Ni6Co5Al (Immm)

Ni6Co5Al was modelled from Ni6Cu5Al (Immm) by replacing Cu by Co.

The geometry is from PBEsol (VASP, 500 eV cutoff) under symmetry constraints. Single-point runs followed with r2SCAN (VASP). Values from the machine-learned potential MACE-MPA-0 follow a separate relaxation.

Computing times, on virtual CPUs of a shared Intel Xeon server
Method | k-points | One run
PBEsol (VASP) | 9×9×9 | not given
r2SCAN (VASP) | 9×9×9 | not given
MACE-MPA-0 | n/a | under 1 s on 1 CPU
PBEsol+DMFT (w2dynamics) | 10×10×10 | 16 min on 16 CPUs
One run is the wall time to compute the 12-atom cell from scratch, at fixed geometry with those k-points, plus any analysis of its bands, orbitals and charges, which differs between methods. DMFT's k-points and times are for primitive cells, which can have fewer atoms, and one run covers its bands and all the iterations of its loop.

The density of states is a broadened average over interpolated bands, and can be 20% or more from the value at the Fermi level itself. The spins were started parallel, and another order may lie lower.

data_Ni6Co5Al
_symmetry_space_group_name_H-M 'Immm'
_symmetry_Int_Tables_number 71
_cell_length_a 3.454
_cell_length_b 7.058
_cell_length_c 10.396
_cell_angle_alpha 90
_cell_angle_beta 90
_cell_angle_gamma 90
loop_
_atom_site_label
_atom_site_fract_x
_atom_site_fract_y
_atom_site_fract_z
Al1 0 0 0.5
Ni1 0 0.246 0
Ni2 0 0.2512 0.3326
Co1 0.5 0 0
Co2 0 0 0.1679
Co3 0 0.5 0.1736

At 0 K, MACE-MPA-0 finds no imaginary vibration in a supercell of 24 atoms.

Formation energy (eV/atom): PBEsol gives −0.107, MACE-MPA-0 gives −0.097
Spin moment per atom (μB): PBEsol gives 0.91, r2SCAN gives 1.05
Volume per atom (Å³): PBEsol gives 10.56, MACE-MPA-0 gives 11.11
Bulk modulus (GPa): MACE-MPA-0 gives 199
Density of states within 0.4 eV of E_F (states/eV per atom): PBEsol gives 1.11, r2SCAN gives 0.79

It has no band gap in PBEsol, and the states at the Fermi level are mainly Co d and Ni d. Dynamical mean-field theory (PBEsol+DMFT in w2dynamics; U = 7.3 eV and J = 0.88 eV on Co d; U = 8.5 eV and J = 0.93 eV on Ni d) describes the paramagnet at 600 K. Such results depend on U and J. The paramagnet is a metal whose quasiparticles are damped, so its mass enhancement is rough. It has a mass enhancement of 2.4 and unscreened d moments of up to 1.2 μB.